Relaxed structures: SiGe

In SiGe, every Si atom was replaced by Ti, Sn or Ta. Each began in the structure of SiGe, and the atoms and the lattice relaxed within its symmetry.

TiGe (P63/mmc), relaxed in PBEsol (VASP):
{"group": "P6_3/mmc", "cell": {"a": 4.388, "c": 5.002}, "sites": [["Ge", "2d", "1/3", "2/3", 0.75], ["Ti", "2c", "1/3", "2/3", 0.25]]}
